Monoclinic Fe2Pt2Ni5 from first principles

The starting structure is a calculated one from the Alexandria database (agm005565190).

Method
Structure relaxed by PBEsol in the program VASP. Also run on that structure: r2SCAN (VASP) and r2SCAN-L (VASP). Relaxed separately: the machine-learned potential MACE-MPA-0.

Computing times, on virtual CPUs of a shared AMD EPYC server
Method | k-points | One run
PBEsol (VASP) | 12×12×5 | not given
r2SCAN (VASP) | 12×12×5 | not given
r2SCAN-L (VASP) | 12×12×5 | not given
MACE-MPA-0 | n/a | under 1 s on 1 CPU
PBEsol+DMFT (w2dynamics) | 14×14×6 | 21 min on 16 CPUs
One run is the wall time to compute the 9-atom cell from scratch, at fixed geometry with those k-points, plus any analysis of its bands, orbitals and charges, which differs between methods. DMFT's k-points and times are for primitive cells, which can have fewer atoms, and one run covers its bands and all the iterations of its loop.

r2SCAN-L is an orbital-free form of r2SCAN, which takes the density's Laplacian in place of the kinetic energy density. The density of states is a broadened average over interpolated bands, and can be 20% or more from the value at the Fermi level itself. The spins were started parallel, and another order may lie lower.

Structure
data_Fe2Pt2Ni5
_symmetry_space_group_name_H-M 'C2/m'
_symmetry_Int_Tables_number 12
_cell_length_a 13.106
_cell_length_b 2.598
_cell_length_c 6.817
_cell_angle_alpha 90
_cell_angle_beta 113.6
_cell_angle_gamma 90
loop_
_atom_site_label
_atom_site_fract_x
_atom_site_fract_y
_atom_site_fract_z
Fe1 0.514 0 0.329
Ni1 0 0 0
Ni2 0.1403 0 0.6584
Ni3 0.3357 0 0.019
Pt1 0.1831 0 0.316

Stability
At 0 K, MACE-MPA-0 finds no imaginary vibration in a supercell of 36 atoms.

Properties
Formation energy (eV/atom): PBEsol gives −0.044, MACE-MPA-0 gives −0.067
Spin moment per atom (μB): PBEsol gives 1.05, r2SCAN gives 1.15, r2SCAN-L gives 1.08
Volume per atom (Å³): PBEsol gives 11.82, MACE-MPA-0 gives 12.39
Bulk modulus (GPa): MACE-MPA-0 gives 199
Density of states at E_F (states/eV per atom): PBEsol gives 1.12, r2SCAN gives 0.82, r2SCAN-L gives 0.96

It has no band gap in PBEsol, and the states at the Fermi level are mainly Ni d and Fe d. Dynamical mean-field theory (PBEsol+DMFT in w2dynamics; U = 6.6 eV and J = 0.82 eV on Fe d; U = 8.5 eV and J = 0.93 eV on Ni d) describes the paramagnet at 600 K. Such results depend on U and J. The paramagnet is a bad metal, in which d electrons of Fe scatter too strongly to form quasiparticles, so it has no mass enhancement. It has unscreened d moments of up to 2.5 μB.